Computed properties of PbCd2ZnSe4 (P3m1)

This crystal was built from PbCd2ZnS4 (P3m1; itself made from CdS by substitution) by replacing S by Se.

Structure relaxed by PBE in the program GPAW. Also run on that structure: the hybrid HSE06@PBE (GPAW). Relaxed separately: the machine-learned potential PET-OMat-S.

Computing times, on virtual CPUs of a shared server
Method | k-points | One run
PBE (GPAW) | 8×8×2 | 2.6 min on 2 CPUs
HSE06@PBE (GPAW) | 4×4×1 | 74 s on 2 CPUs
PET-OMat-S | n/a | under 1 s on 1 CPU
One run is the wall time to compute the 8-atom cell from scratch, at fixed geometry with those k-points, plus any analysis of its bands, orbitals and charges, which differs between methods.

A machine-learned potential finds that this structure, once disturbed, distorts and gains at least 35 meV per atom. The HSE06@PBE k-mesh misses a band edge, which was reached by a step of 0.08 eV along the PBE bands. Spin-orbit coupling is left out of the properties listed below, though the crystal holds Pb.

Band gap (eV): PBE gives 0.94, HSE06@PBE gives 1.69
Formation energy (eV/atom): PBE gives −0.549, PET-OMat-S gives −0.551
Volume per atom (Å³): PBE gives 30.22, PET-OMat-S gives 30.48
Harmonic-mean electron mass (m_e): PBE gives 0.198
Harmonic-mean hole mass (m_e): PBE gives 0.48

In PBE the gap is nearly direct; the valence edge is mainly Se p. Local-orbital LDA in the program CP2K disagrees on the volume per atom, giving 27.85 Å³.

At 0 K, PET-OMat-S finds a vibration that is very soft or unstable.

data_PbCd2ZnSe4
_symmetry_space_group_name_H-M 'P3m1'
_symmetry_Int_Tables_number 156
_cell_length_a 4.295
_cell_length_b 4.295
_cell_length_c 15.13
_cell_angle_alpha 90
_cell_angle_beta 90
_cell_angle_gamma 120
loop_
_atom_site_label
_atom_site_fract_x
_atom_site_fract_y
_atom_site_fract_z
Se1 0.3333 0.6667 0.3994
Se2 0 0 0.1893
Se3 0.3333 0.6667 0.9491
Se4 0 0 0.7069
Zn1 0.3333 0.6667 0.2324
Cd1 0 0 0.0092
Cd2 0.3333 0.6667 0.77
Pb1 0 0 0.4976